Computed properties of HfRhNiZn (I-4m2)

The starting structure is a calculated one from the Alexandria database (agm005185461).

Our DFT code relaxed the cell in r2SCAN, with our DFT code's soft PAW datasets, plane waves to 500 eV, Gaussian smearing of 0.1 eV. A copy was also relaxed with the hybrid HSE06 (our DFT code).

Computing times, on virtual CPUs of a shared AMD EPYC server
Method | k-points | One run
r2SCAN (our DFT code) | 12×12×12 | 63 s on 1 CPU
mBEEF (VASP) | 12×12×12 | not given
SCAN (VASP) | 12×12×12 | not given
HSE06 (our DFT code) | 10×10×10 | 59 s on 8 CPUs
PBEsol+DMFT (w2dynamics) | 16×16×16 | not given
One run is the wall time to compute the 4-atom cell from scratch, at fixed geometry with those k-points, plus any analysis of its bands, orbitals and charges, which differs between methods. DMFT's k-points and times are for primitive cells, which can have fewer atoms, and one run covers its bands and all the iterations of its loop.

The properties listed below are for a state with no moment on Ni. The plasma energy is the unscreened one, from the bands' slopes on the Fermi surface, which was sampled on a fine grid of its own, and not on the k-mesh. It is not the plasmon's energy, which is shifted by transitions between bands. Among metals that have been measured, Drude fits to optical data mostly come within 10% of such values for simple and noble metals. They are up to about 40% lower for transition metals and their compounds, and lower still for strongly correlated ones. The mean over directions is a root mean square, and can be far from the value in any one direction: here the values in the basal plane and along c differ by a factor of up to 2.7. Spin-orbit coupling can matter with Hf: in tests on metals with 5d elements, it lowered the plasma energy by 5% typically and 17% at most. The resistivity is only the part that phonons cause in a perfect, ordered crystal, by the Boltzmann equation with harmonic phonons and no thermal expansion. In tests, half of 74 compounds measured 1.1 to 2 times r2SCAN's value, or 1.2 to 2.1 times PBEsol's, in part from their defects. A quarter measured more, carbides often several times as much, and a few about a third less than was computed. Spin-orbit coupling is left out, and can matter with Hf: in tests with Ta, W, Re, Ir and Pt, leaving it out put the resistivity 4 to 36% low. The mean over directions is the inverse of the mean conductivity, and is near a polycrystal's value. HSE06 tends to make a metal's bands too wide and its moments too large, so a GGA is often nearer to measurement.

The crystal is tetragonal (I-4m2). Its primitive cell in fractional coordinates:
a, b, c = 4.52, 4.52, 4.52 Å; α, β, γ = 126.56°, 126.56°, 78.97°
Ni 0.25 0.75 0.5
Zn 0.5 0.5 0
Rh 0.75 0.25 0.5
Hf 0 0 0

Formation energy (eV/atom): r2SCAN gives −0.621, HSE06 gives −0.698
Volume per atom (Å³): r2SCAN gives 14.41, HSE06 gives 14.52
Resistivity from phonons at 300 K (mean over directions), in μΩ cm: r2SCAN gives 12.0
Drude plasma energy (mean over directions), in eV: r2SCAN gives 4.89

It has no band gap in r2SCAN. It has none in HSE06 either. The machine-learned potential SevenNet-l3i5 has no result, as it relaxes the parent to another structure. Dynamical mean-field theory (PBEsol+DMFT in w2dynamics; U = 8.5 eV and J = 0.93 eV on Ni d; U = 4.5 eV and J = 0.67 eV on Rh d) describes the paramagnet at 600 K. Such results depend on U and J. The paramagnet is a Fermi liquid. It has a mass enhancement of 1.1 and no large unscreened d moment.

At 0 K, r2SCAN finds no imaginary vibration in a supercell of 500 atoms.